Relaxed structures: Ga3AlP3As

One point defect at a time was put into Ga3AlP3As: Al vacancy (next to 2 As and 2 P); As-on-P antisite (site 4 of 6); Ga-on-As antisite (next to 4 Al). The perfect cell has 32 atoms. Its lattice was held, and the atoms relaxed.

A neutral Al vacancy (next to 2 As and 2 P) in Ga3AlP3As (Pmm2), 32-atom cell, relaxed in r2SCAN:
31
Lattice="-3.8962 3.8965 0 -3.8962 -3.8965 0 3.8962 0 22.0271" pbc="T T T"
Ga -3.896 0 0.093
Ga 0 0 0.093
P -3.896 -1.948 1.451
P -3.896 1.948 1.451
Ga -1.948 -1.948 2.806
Ga -1.948 1.948 2.807
P -5.844 0.001 4.163
P -1.948 -0.001 4.163
Ga -3.896 0 5.52
Ga 0 0 5.52
P -3.901 -1.948 6.872
P -3.891 1.948 6.872
Ga -1.948 -1.948 8.224
Ga -1.948 1.948 8.246
P -5.844 0.009 9.578
P -1.948 -0.009 9.578
Ga -3.896 0 10.973
Ga 0 0 10.973
P 0.056 -1.948 12.281
P -0.056 1.948 12.281
Al -1.948 1.948 13.664
As -1.948 -0.095 15.01
As 1.948 0.095 15.01
Al -3.896 0 16.457
Al 0 0 16.457
As 0.012 -1.948 17.955
As -0.012 1.948 17.955
Ga -1.948 -1.948 19.398
Ga -1.948 1.948 19.413
P -1.948 -0.003 20.767
P 1.948 0.003 20.767

A neutral Al vacancy (next to 2 As and 2 P) in Ga3AlP3As (Pmm2), 32-atom cell, relaxed in PBEsol:
31
Lattice="-3.8891 3.8892 0 -3.8891 -3.8892 0 3.8891 0 21.9799" pbc="T T T"
Ga -3.889 0 0.067
Ga 0 0 0.067
P -3.887 -1.945 1.436
P -3.891 1.945 1.436
Ga -1.945 -1.945 2.802
Ga -1.945 1.945 2.8
P -5.834 0 4.169
P -1.945 0 4.169
Ga -3.889 0 5.536
Ga 0 0 5.536
P -3.892 -1.945 6.899
P -3.886 1.945 6.899
Ga -1.945 -1.945 8.264
Ga -1.945 1.945 8.278
P -5.834 0.005 9.626
P -1.945 -0.005 9.626
Ga -3.889 0 11.024
Ga 0 0 11.024
P 0.036 -1.945 12.35
P -0.036 1.945 12.35
Al -1.945 1.945 13.728
As -1.945 -0.258 14.847
As 1.945 0.258 14.847
Al -3.889 0 16.331
Al 0 0 16.331
As 0.031 -1.945 17.845
As -0.031 1.945 17.845
Ga -1.945 -1.945 19.284
Ga -1.945 1.945 19.339
P -1.945 -0.011 20.683
P 1.945 0.011 20.683

A neutral Al vacancy (next to 2 As and 2 P) in Ga3AlP3As (Pmm2), 32-atom cell, relaxed in r2SCAN+D3(BJ)-ATM:
31
Lattice="-3.8825 3.8829 0 -3.8825 -3.8829 0 3.8825 0 21.9504" pbc="T T T"
Ga -3.883 0 0.086
Ga 0 0 0.086
P -3.882 -1.941 1.443
P -3.883 1.941 1.443
Ga -1.941 -1.941 2.797
Ga -1.941 1.941 2.797
P -5.824 0.001 4.152
P -1.941 -0.001 4.152
Ga -3.883 0 5.508
Ga 0 0 5.508
P -3.886 -1.941 6.859
P -3.879 1.941 6.859
Ga -1.941 -1.941 8.212
Ga -1.941 1.941 8.228
P -5.824 0.006 9.563
P -1.941 -0.006 9.563
Ga -3.883 0 10.955
Ga 0 0 10.955
P 0.037 -1.941 12.266
P -0.037 1.941 12.266
Al -1.941 1.941 13.625
As -1.941 -0.127 14.927
As 1.941 0.127 14.927
Al -3.883 0 16.378
Al 0 0 16.378
As 0.016 -1.941 17.874
As -0.016 1.941 17.874
Ga -1.941 -1.941 19.312
Ga -1.941 1.941 19.336
P -1.941 -0.005 20.684
P 1.941 0.005 20.684

A neutral As-on-P antisite (site 4 of 6) in Ga3AlP3As (Pmm2), 32-atom cell, relaxed in r2SCAN:
32
Lattice="-3.8962 3.8965 0 -3.8962 -3.8965 0 3.8962 0 22.0271" pbc="T T T"
Ga -3.896 0.002 0.112
Ga 0 -0.002 0.112
P -3.896 -1.948 1.453
P -3.896 1.948 1.458
Ga -1.95 -1.948 2.799
Ga -1.946 1.948 2.799
P -5.844 0 4.142
P -1.948 0 4.142
Ga -3.896 0.004 5.486
Ga 0 -0.004 5.486
P -3.896 -1.948 6.821
P -3.896 1.948 6.838
Ga -1.958 -1.948 8.173
Ga -1.938 1.948 8.173
P -5.844 0 9.517
P -1.948 0 9.517
Ga -3.896 0.036 10.86
Ga 0 -0.036 10.86
P 0 -1.948 12.254
As 0 1.948 12.266
Al -1.904 -1.948 13.656
Al -1.992 1.948 13.656
As -1.948 0 15.107
As 1.948 0 15.107
Al -3.896 -0.012 16.558
Al 0 0.012 16.558
As 0 -1.948 17.994
As 0 1.948 18.014
Ga -1.942 -1.948 19.451
Ga -1.954 1.948 19.451
P -1.948 0 20.794
P 1.948 0 20.794

A neutral As-on-P antisite (site 4 of 6) in Ga3AlP3As (Pmm2), 32-atom cell, relaxed in PBEsol:
32
Lattice="-3.8891 3.8892 0 -3.8891 -3.8892 0 3.8891 0 21.9799" pbc="T T T"
Ga -3.889 0.003 0.119
Ga 0 -0.003 0.119
P -3.889 -1.945 1.454
P -3.889 1.945 1.46
Ga -1.947 -1.945 2.796
Ga -1.942 1.945 2.796
P -5.834 0 4.134
P -1.945 0 4.134
Ga -3.889 0.005 5.472
Ga 0 -0.005 5.472
P -3.889 -1.945 6.801
P -3.889 1.945 6.82
Ga -1.956 -1.945 8.149
Ga -1.933 1.945 8.149
P -5.834 0 9.488
P -1.945 0 9.488
Ga -3.889 0.036 10.827
Ga 0 -0.036 10.827
P 0 -1.945 12.214
As 0 1.945 12.23
Al -1.897 -1.945 13.62
Al -1.992 1.945 13.62
As -1.945 0 15.073
As 1.945 0 15.073
Al -3.889 -0.014 16.526
Al 0 0.014 16.526
As 0 -1.945 17.963
As 0 1.945 17.988
Ga -1.937 -1.945 19.421
Ga -1.952 1.945 19.421
P -1.945 0 20.759
P 1.945 0 20.759

A neutral As-on-P antisite (site 4 of 6) in Ga3AlP3As (Pmm2), 32-atom cell, relaxed in r2SCAN+D3(BJ)-ATM:
32
Lattice="-3.8825 3.8829 0 -3.8825 -3.8829 0 3.8825 0 21.9504" pbc="T T T"
Ga -3.883 0.002 0.112
Ga 0 -0.002 0.112
P -3.883 -1.941 1.448
P -3.883 1.941 1.453
Ga -1.943 -1.941 2.789
Ga -1.939 1.941 2.789
P -5.824 0 4.128
P -1.941 0 4.128
Ga -3.883 0.004 5.467
Ga 0 -0.004 5.467
P -3.883 -1.941 6.797
P -3.883 1.941 6.814
Ga -1.952 -1.941 8.144
Ga -1.931 1.941 8.144
P -5.824 0 9.483
P -1.941 0 9.483
Ga -3.883 0.036 10.821
Ga 0 -0.036 10.821
P 0 -1.941 12.21
As 0 1.941 12.222
Al -1.897 -1.941 13.608
Al -1.985 1.941 13.608
As -1.941 0 15.054
As 1.941 0 15.054
Al -3.883 -0.012 16.501
Al 0 0.012 16.501
As 0 -1.941 17.932
As 0 1.941 17.952
Ga -1.936 -1.941 19.385
Ga -1.947 1.941 19.385
P -1.941 0 20.722
P 1.941 0 20.722

A neutral Ga-on-As antisite (next to 4 Al) in Ga3AlP3As (Pmm2), 32-atom cell, spin-polarized, relaxed in r2SCAN:
32
Lattice="-3.8962 3.8965 0 -3.8962 -3.8965 0 3.8962 0 22.0271" pbc="T T T"
Ga -3.903 0 0.163
Ga 0.006 0 0.163
P -3.896 -1.948 1.494
P -3.896 1.948 1.494
Ga -1.948 -1.945 2.824
Ga -1.948 1.945 2.824
P -5.844 0 4.151
P -1.948 0 4.158
Ga -3.899 0 5.486
Ga 0.003 0 5.486
P -3.896 -1.948 6.816
P -3.896 1.948 6.816
Ga -1.948 -1.943 8.147
Ga -1.948 1.943 8.147
P -5.844 0 9.465
P -1.948 0 9.49
Ga -3.909 0 10.809
Ga 0.013 0 10.809
P 0 -1.948 12.155
P 0 1.948 12.155
Al -1.948 -1.967 13.492
Al -1.948 1.967 13.492
As -1.948 0 15.068
Ga 1.948 0 15.077
Al -3.904 0 16.645
Al 0.008 0 16.645
As 0 -1.948 18.081
As 0 1.948 18.081
Ga -1.948 -1.962 19.528
Ga -1.948 1.962 19.528
P -1.948 0 20.844
P 1.948 0 20.871

A neutral Ga-on-As antisite (next to 4 Al) in Ga3AlP3As (Pmm2), 32-atom cell, spin-polarized, relaxed in PBEsol:
32
Lattice="-3.8891 3.8892 0 -3.8891 -3.8892 0 3.8891 0 21.9799" pbc="T T T"
Ga -3.897 0 0.168
Ga 0.008 0 0.168
P -3.889 -1.945 1.494
P -3.889 1.945 1.494
Ga -1.945 -1.941 2.821
Ga -1.945 1.941 2.821
P -5.834 0 4.143
P -1.945 0 4.152
Ga -3.893 0 5.474
Ga 0.004 0 5.474
P -3.889 -1.945 6.801
P -3.889 1.945 6.801
Ga -1.945 -1.937 8.127
Ga -1.945 1.937 8.127
P -5.834 0 9.439
P -1.945 0 9.468
Ga -3.904 0 10.781
Ga 0.014 0 10.781
P 0 -1.945 12.122
P 0 1.945 12.122
Al -1.945 -1.964 13.461
Al -1.945 1.964 13.461
As -1.945 0 15.031
Ga 1.945 0 15.042
Al -3.896 0 16.603
Al 0.007 0 16.603
As 0 -1.945 18.047
As 0 1.945 18.047
Ga -1.945 -1.96 19.493
Ga -1.945 1.96 19.493
P -1.945 0 20.803
P 1.945 0 20.835

A neutral Ga-on-As antisite (next to 4 Al) in Ga3AlP3As (Pmm2), 32-atom cell, spin-polarized, relaxed in r2SCAN+D3(BJ)-ATM:
32
Lattice="-3.8825 3.8829 0 -3.8825 -3.8829 0 3.8825 0 21.9504" pbc="T T T"
Ga -3.889 0 0.163
Ga 0.006 0 0.163
P -3.883 -1.941 1.489
P -3.883 1.941 1.489
Ga -1.941 -1.938 2.815
Ga -1.941 1.938 2.815
P -5.824 0 4.137
P -1.941 0 4.144
Ga -3.885 0 5.467
Ga 0.003 0 5.467
P -3.883 -1.941 6.792
P -3.883 1.941 6.792
Ga -1.941 -1.936 8.118
Ga -1.941 1.936 8.118
P -5.824 0 9.431
P -1.941 0 9.456
Ga -3.895 0 10.771
Ga 0.013 0 10.771
P 0 -1.941 12.113
P 0 1.941 12.113
Al -1.941 -1.96 13.446
Al -1.941 1.96 13.446
As -1.941 0 15.016
Ga 1.941 0 15.024
Al -3.891 0 16.585
Al 0.009 0 16.585
As 0 -1.941 18.019
As 0 1.941 18.019
Ga -1.941 -1.955 19.46
Ga -1.941 1.955 19.46
P -1.941 0 20.772
P 1.941 0 20.799
